Relaxed structures: Mg2Sn2P3As

In Mg2Sn2P3As, every Sn atom was replaced by Ge or Pb. Each began in the structure of Mg2Sn2P3As, and the atoms and the lattice relaxed within its symmetry.

Mg2Sn2P3As (C2), relaxed in PBEsol (our DFT code):
{"group": "C2", "cell": {"a": 12.986, "b": 5.912, "c": 5.96, "beta": 117.1}, "sites": [["As", "2a", 0, 0.7484, 0], ["Mg", "4c", 0.1296, 0.9992, 0.8703], ["P", "2b", 0, 0.2443, 0.5], ["P", "4c", 0.2495, 0.2403, 0.2558], ["Sn", "4c", 0.1255, 0.4887, 0.3786]]}

Mg2Sn2P3As (C2), relaxed in SCAN0 (VASP):
{"group": "C2", "cell": {"a": 12.923, "b": 5.885, "c": 5.922, "beta": 117.03}, "sites": [["As", "2a", 0, 0.7464, 0], ["Mg", "4c", 0.129, 0.9984, 0.8704], ["P", "2b", 0, 0.2462, 0.5], ["P", "4c", 0.2495, 0.2404, 0.2566], ["Sn", "4c", 0.1257, 0.4896, 0.3784]]}

Mg2Sn2P3As (C2), relaxed in LDA (SIESTA):
{"group": "C2", "cell": {"a": 12.961, "b": 5.876, "c": 5.919, "beta": 116.95}, "sites": [["As", "2a", 0, 0.7495, 0], ["Mg", "4c", 0.1292, 0.9991, 0.8708], ["P", "2b", 0, 0.2423, 0.5], ["P", "4c", 0.2496, 0.2409, 0.2537], ["Sn", "4c", 0.1257, 0.4887, 0.3792]]}

Mg2Ge2P3As (C2), relaxed in HSE06 (our DFT code):
{"group": "C2", "cell": {"a": 12.173, "b": 5.792, "c": 5.832, "beta": 118.15}, "sites": [["As", "2a", 0, 0.7189, 0], ["Ge", "4c", 0.1265, 0.4883, 0.3813], ["Mg", "4c", 0.1293, 0.0004, 0.8716], ["P", "2b", 0, 0.2711, 0.5], ["P", "4c", 0.2497, 0.2409, 0.2821]]}

Mg2Ge2P3As (C2), relaxed in PBEsol (our DFT code):
{"group": "C2", "cell": {"a": 12.119, "b": 5.793, "c": 5.841, "beta": 118.32}, "sites": [["As", "2a", 0, 0.7204, 0], ["Ge", "4c", 0.1263, 0.4883, 0.381], ["Mg", "4c", 0.1299, 0.0004, 0.8715], ["P", "2b", 0, 0.2704, 0.5], ["P", "4c", 0.2495, 0.2404, 0.2818]]}

Mg2Ge2P3As (C2), relaxed in SCAN0 (VASP):
{"group": "C2", "cell": {"a": 12.09, "b": 5.754, "c": 5.792, "beta": 118.19}, "sites": [["As", "2a", 0, 0.7197, 0], ["Ge", "4c", 0.1263, 0.4884, 0.3795], ["Mg", "4c", 0.1291, 0.9999, 0.8709], ["P", "2b", 0, 0.2727, 0.5], ["P", "4c", 0.2496, 0.2401, 0.2823]]}

Mg2Ge2P3As (C2), relaxed in LDA (SIESTA):
{"group": "C2", "cell": {"a": 12.136, "b": 5.755, "c": 5.806, "beta": 118.08}, "sites": [["As", "2a", 0, 0.7223, 0], ["Ge", "4c", 0.1263, 0.4883, 0.3814], ["Mg", "4c", 0.1297, 0.0005, 0.872], ["P", "2b", 0, 0.2675, 0.5], ["P", "4c", 0.2496, 0.2409, 0.2795]]}

Mg2Pb2P3As (C2), relaxed in PBEsol (our DFT code):
{"group": "C2", "cell": {"a": 13.385, "b": 5.961, "c": 6.029, "beta": 116.63}, "sites": [["As", "2a", 0, 0.764, 0], ["Mg", "4c", 0.1303, 0.9989, 0.8694], ["P", "2b", 0, 0.2305, 0.5], ["P", "4c", 0.2494, 0.2395, 0.2437], ["Pb", "4c", 0.1248, 0.489, 0.3767]]}

Mg2Pb2P3As (C2), relaxed in r2SCAN (our DFT code):
{"group": "C2", "cell": {"a": 13.424, "b": 5.991, "c": 6.038, "beta": 116.62}, "sites": [["As", "2a", 0, 0.7616, 0], ["Mg", "4c", 0.1295, 0.9988, 0.8703], ["P", "2b", 0, 0.2308, 0.5], ["P", "4c", 0.2497, 0.2407, 0.2429], ["Pb", "4c", 0.1252, 0.4889, 0.3777]]}

Mg2Pb2P3As (C2), relaxed in SCAN0 (VASP):
{"group": "C2", "cell": {"a": 13.261, "b": 5.934, "c": 5.982, "beta": 116.67}, "sites": [["As", "2a", 0, 0.7587, 0], ["Mg", "4c", 0.1296, 0.9988, 0.8704], ["P", "2b", 0, 0.2338, 0.5], ["P", "4c", 0.2497, 0.2405, 0.2461], ["Pb", "4c", 0.125, 0.489, 0.3772]]}

Mg2Pb2P3As (C2), relaxed in LDA (SIESTA):
{"group": "C2", "cell": {"a": 13.351, "b": 5.928, "c": 5.985, "beta": 116.51}, "sites": [["As", "2a", 0, 0.7649, 0], ["Mg", "4c", 0.1297, 0.9987, 0.8699], ["P", "2b", 0, 0.2286, 0.5], ["P", "4c", 0.2495, 0.2402, 0.2412], ["Pb", "4c", 0.125, 0.489, 0.3774]]}

Mg2Pb2P3As (C2), held on the lattice of Mg2Sn2P3As, relaxed in HSE06 (our DFT code):
{"group": "C2", "cell": {"a": 13.006, "b": 5.926, "c": 5.962, "beta": 117.07}, "sites": [["As", "2a", 0, 0.762, 0], ["Mg", "4c", 0.1302, 0.9991, 0.8699], ["P", "2b", 0, 0.2319, 0.5], ["P", "4c", 0.2496, 0.2396, 0.2444], ["Pb", "4c", 0.1249, 0.4889, 0.3768]]}

Mg2Pb2P3As (C2), held on the lattice of Mg2Sn2P3As, relaxed in PBEsol (our DFT code):
{"group": "C2", "cell": {"a": 12.986, "b": 5.912, "c": 5.96, "beta": 117.1}, "sites": [["As", "2a", 0, 0.7682, 0], ["Mg", "4c", 0.131, 0.9985, 0.8676], ["P", "2b", 0, 0.2307, 0.5], ["P", "4c", 0.249, 0.2371, 0.2427], ["Pb", "4c", 0.1243, 0.4895, 0.3743]]}

Mg2Pb2P3As (C2), held on the lattice of Mg2Sn2P3As, relaxed in r2SCAN (our DFT code):
{"group": "C2", "cell": {"a": 13.025, "b": 5.93, "c": 5.965, "beta": 117.05}, "sites": [["As", "2a", 0, 0.7642, 0], ["Mg", "4c", 0.13, 0.9987, 0.87], ["P", "2b", 0, 0.2299, 0.5], ["P", "4c", 0.2496, 0.2397, 0.2421], ["Pb", "4c", 0.1248, 0.4891, 0.3766]]}

Mg2Pb2P3As (C2), held on the lattice of Mg2Sn2P3As, relaxed in SCAN0 (VASP):
{"group": "C2", "cell": {"a": 12.925, "b": 5.886, "c": 5.92, "beta": 117.05}, "sites": [["As", "2a", 0, 0.761, 0], ["Mg", "4c", 0.13, 0.9986, 0.8699], ["P", "2b", 0, 0.2329, 0.5], ["P", "4c", 0.2495, 0.2396, 0.245], ["Pb", "4c", 0.1247, 0.4894, 0.3762]]}

Mg2Pb2P3As (C2), held on the lattice of Mg2Sn2P3As, relaxed in LDA (SIESTA):
{"group": "C2", "cell": {"a": 12.96, "b": 5.876, "c": 5.92, "beta": 116.95}, "sites": [["As", "2a", 0, 0.7685, 0], ["Mg", "4c", 0.1304, 0.9985, 0.8686], ["P", "2b", 0, 0.2283, 0.5], ["P", "4c", 0.2493, 0.2383, 0.2405], ["Pb", "4c", 0.1246, 0.4894, 0.3755]]}
